Relaxed structures: ThSiO4

In ThSiO4, a fraction x of the Si atoms was replaced by Ge. Every composition used one cell of 12 atoms with 2 of these sites, and the atoms and the lattice relaxed.

ThSiO4 (I41/amd), relaxed in r2SCAN+D3(BJ):
{"group": "I4_1/amd", "origin": 2, "cell": {"a": 7.131, "c": 6.32}, "sites": [["O", "16h", 0, 0.0734, 0.21], ["Si", "4b", 0, 0.25, 0.375], ["Th", "4a", 0, 0.25, 0.875]]}

Th2SiGeO8 (I-4m2), relaxed in PBEsol:
{"group": "I-4m2", "cell": {"a": 7.189, "c": 6.411}, "sites": [["Ge", "2a", 0, 0, 0], ["O", "8i", 0, 0.1836, 0.8192], ["O", "8i", 0, 0.3237, 0.4151], ["Si", "2c", 0, 0.5, 0.25], ["Th", "2b", 0, 0, 0.5], ["Th", "2d", 0, 0.5, 0.75]]}

Th2SiGeO8 (I-4m2), relaxed in r2SCAN+D3(BJ):
{"group": "I-4m2", "cell": {"a": 7.191, "c": 6.429}, "sites": [["Ge", "2a", 0, 0, 0], ["O", "8i", 0, 0.1829, 0.8214], ["O", "8i", 0, 0.3243, 0.4132], ["Si", "2c", 0, 0.5, 0.25], ["Th", "2b", 0, 0, 0.5], ["Th", "2d", 0, 0.5, 0.75]]}

ThGeO4 (I41/amd), relaxed in r2SCAN:
{"group": "I4_1/amd", "origin": 2, "cell": {"a": 7.259, "c": 6.555}, "sites": [["Ge", "4b", 0, 0.25, 0.375], ["O", "16h", 0, 0.0682, 0.1981], ["Th", "4a", 0, 0.25, 0.875]]}

ThGeO4 (I41/amd), relaxed in PBEsol:
{"group": "I4_1/amd", "origin": 2, "cell": {"a": 7.238, "c": 6.53}, "sites": [["Ge", "4b", 0, 0.25, 0.375], ["O", "16h", 0, 0.0674, 0.196], ["Th", "4a", 0, 0.25, 0.875]]}

ThGeO4 (I41/amd), relaxed in r2SCAN+D3(BJ):
{"group": "I4_1/amd", "origin": 2, "cell": {"a": 7.241, "c": 6.546}, "sites": [["Ge", "4b", 0, 0.25, 0.375], ["O", "16h", 0, 0.0679, 0.1982], ["Th", "4a", 0, 0.25, 0.875]]}
